Relaxed structures: BaSr8As6

One point defect at a time was put into BaSr8As6: Sr vacancy (12-fold site); Ba-on-Sr antisite (12-fold site); As interstitial. The perfect cell has 30 atoms. Its lattice was held, and the atoms relaxed.

A neutral Sr vacancy (12-fold site) in BaSr8As6 (R-3), 30-atom cell, relaxed in PBEsol:
{"group": "R3", "cell": {"a": 9.081, "c": 40.448}, "sites": [["As", "9b", 0.0036, 0.341, 0.1289], ["As", "9b", 0.0047, 0.6415, 0.3694], ["As", "9b", 0.007, 0.3656, 0.2971], ["As", "9b", 0.0169, 0.6754, 0.8712], ["Ba", "3a", 0, 0, 0.4978], ["Ba", "3a", 0, 0, 0.9998], ["Sr", "3a", 0, 0, 0.1699], ["Sr", "3a", 0, 0, 0.6664], ["Sr", "3a", 0, 0, 0.8334], ["Sr", "9b", 0.0002, 0.2979, 0.3789], ["Sr", "9b", 0.0057, 0.3513, 0.2214], ["Sr", "9b", 0.015, 0.6777, 0.7785], ["Sr", "9b", 0.0388, 0.6696, 0.9543]]}

A neutral Ba-on-Sr antisite (12-fold site) in BaSr8As6 (R-3), 30-atom cell, relaxed in PBEsol:
{"group": "R3", "cell": {"a": 9.081, "c": 40.448}, "sites": [["As", "9b", 0.0002, 0.328, 0.6296], ["As", "9b", 0.0002, 0.6613, 0.5357], ["As", "9b", 0.004, 0.6672, 0.3704], ["As", "9b", 0.0042, 0.3339, 0.7976], ["Ba", "3a", 0, 0, 0], ["Ba", "3a", 0, 0, 0.3335], ["Ba", "3a", 0, 0, 0.4998], ["Sr", "3a", 0, 0, 0.1667], ["Sr", "3a", 0, 0, 0.6663], ["Sr", "3a", 0, 0, 0.8336], ["Sr", "9b", 0.0008, 0.3338, 0.72], ["Sr", "9b", 0.0008, 0.6674, 0.4481], ["Sr", "9b", 0.0023, 0.6689, 0.9466], ["Sr", "9b", 0.0025, 0.3356, 0.2186]]}

A neutral As interstitial in BaSr8As6 (R-3), 30-atom cell, spin-polarized, relaxed in PBEsol:
31
Lattice="-9.0812 0 0 -4.5406 -7.8645 0 0 5.243 13.4827" pbc="T T T"
Sr -9.111 -5.165 0.002
As -10.714 -2.512 1.319
As -6.088 0.043 1.329
As -6.246 -5.156 1.66
Sr -12.06 -5.154 2.118
Sr -7.615 -2.418 2.117
Sr -3.085 -0.035 2.196
As -8.482 -5.137 3.001
Sr -10.398 -2.647 4.514
Sr -5.868 0.181 4.539
Sr -5.995 -5.17 4.81
As -12.06 -5.161 5.243
As -7.364 -2.362 5.339
As -2.819 -0.115 5.365
Ba -8.975 -5.166 6.584
Sr -4.398 -2.495 6.69
Sr -8.964 0.021 6.7
As -5.978 0.072 8.136
As -10.522 -2.534 8.205
As -1.397 2.692 8.176
Sr -7.501 -2.571 8.79
Sr -2.957 0.098 8.81
Sr -7.482 2.712 8.794
Sr -6.113 0.085 11.21
Sr -10.641 -2.501 11.333
Sr -1.514 2.697 11.329
As -7.629 -2.515 11.945
As -3.138 0.139 12.042
As -7.563 2.668 11.984
Ba -4.632 -2.545 13.44
Sr -4.58 2.778 13.386
